Cubic RuCu2Ge from first principles

This crystal was derived from RuCo2Ge (Fm-3m; itself made from Co2FeSi by substitution) by replacing Co by Cu.

Quantum ESPRESSO relaxed the cell in PBE, with GBRV 1.5 ultrasoft PBE pseudopotentials, cutoffs of 45 Ry for the orbitals and 360 Ry for the density, and Gaussian smearing of 0.1 eV. A copy was also relaxed with the machine-learned potential MACE-MPA-0 and PBEsol (VASP).

Computing times, on virtual CPUs of a shared server
Method | k-points | One run
PBE (Quantum ESPRESSO) | 11×11×11 | 1.7 min on 2 CPUs
PBEsol (VASP) | 11×11×11 | not given
TPSS (VASP) | 11×11×11 | not given
MACE-MPA-0 | n/a | under 1 s on 1 CPU
One run is the wall time to compute the 4-atom cell from scratch, at fixed geometry with those k-points, plus any analysis of its bands, orbitals and charges, which differs between methods.

A machine-learned potential finds that this structure, once disturbed, distorts and gains at least 313 meV per atom. The density of states is a broadened average over interpolated bands, and can be 20% or more from the value at the Fermi level itself. The Fermi velocity is from interpolated bands, which at times puts it 10 to 20% too low.

The crystal is cubic (Fm-3m). Its primitive cell in POSCAR format:
RuCu2Ge
1.0
0 2.9789 2.9789
2.9789 0 2.9789
2.9789 2.9789 0
Cu Ge Ru
2 1 1
Direct
0.75 0.75 0.75
0.25 0.25 0.25
0.5 0.5 0.5
0 0 0

Property | Method and value
Formation energy (eV/atom) | PBE gives 0.323, MACE-MPA-0 gives 0.311, PBEsol gives 0.297
Volume per atom (Å³) | PBE gives 13.22, MACE-MPA-0 gives 13.43, PBEsol gives 12.69
Density of states at E_F (states/eV per atom) | PBE gives 0.82, PBEsol gives 0.73
Mean Fermi velocity (10⁵ m/s) | PBE gives 3.8, PBEsol gives 4.2

It has no band gap in PBE, and the states at the Fermi level are mainly Ru d.

At 0 K, MACE-MPA-0 finds it unstable against strain. In PBE it is unstable against its elements.